Relaxed structures: Cu3Ag3Sn2

In Cu3Ag3Sn2 at 10 GPa, every Cu atom was replaced by Ni or Pd. Each began in the structure of Cu3Ag3Sn2, and the atoms and the lattice relaxed at 10 GPa within its symmetry.

Cu3Ag3Sn2 (P4mm), at 10 GPa, relaxed in r2SCAN+D3(BJ):
{"group": "P4mm", "cell": {"a": 3.199, "c": 11.834}, "sites": [["Ag", "1a", 0, 0, 0.0061], ["Ag", "1a", 0, 0, 0.4836], ["Ag", "1b", 0.5, 0.5, 0.616], ["Cu", "1b", 0.5, 0.5, 0.1201], ["Cu", "1b", 0.5, 0.5, 0.3696], ["Cu", "1b", 0.5, 0.5, 0.8934], ["Sn", "1a", 0, 0, 0.2454], ["Sn", "1a", 0, 0, 0.7658]]}

Ni3Ag3Sn2 (P4mm), at 10 GPa, relaxed in PBE:
{"group": "P4mm", "cell": {"a": 3.139, "c": 12.216}, "sites": [["Ag", "1a", 0, 0, 0.0099], ["Ag", "1a", 0, 0, 0.4794], ["Ag", "1b", 0.5, 0.5, 0.6166], ["Ni", "1b", 0.5, 0.5, 0.132], ["Ni", "1b", 0.5, 0.5, 0.3545], ["Ni", "1b", 0.5, 0.5, 0.8889], ["Sn", "1a", 0, 0, 0.244], ["Sn", "1a", 0, 0, 0.7746]]}

Pd3Ag3Sn2 (P4mm), at 10 GPa, relaxed in PBE:
{"group": "P4mm", "cell": {"a": 3.314, "c": 12.152}, "sites": [["Ag", "1a", 0, 0, 0.0036], ["Ag", "1a", 0, 0, 0.496], ["Ag", "1b", 0.5, 0.5, 0.617], ["Pd", "1b", 0.5, 0.5, 0.1296], ["Pd", "1b", 0.5, 0.5, 0.3674], ["Pd", "1b", 0.5, 0.5, 0.8775], ["Sn", "1a", 0, 0, 0.2489], ["Sn", "1a", 0, 0, 0.76]]}

Pd3Ag3Sn2 (P4mm), at 10 GPa, relaxed in r2SCAN+D3(BJ):
{"group": "P4mm", "cell": {"a": 3.264, "c": 12.029}, "sites": [["Ag", "1a", 0, 0, 0.0037], ["Ag", "1a", 0, 0, 0.496], ["Ag", "1b", 0.5, 0.5, 0.617], ["Pd", "1b", 0.5, 0.5, 0.1302], ["Pd", "1b", 0.5, 0.5, 0.3671], ["Pd", "1b", 0.5, 0.5, 0.8771], ["Sn", "1a", 0, 0, 0.249], ["Sn", "1a", 0, 0, 0.7599]]}
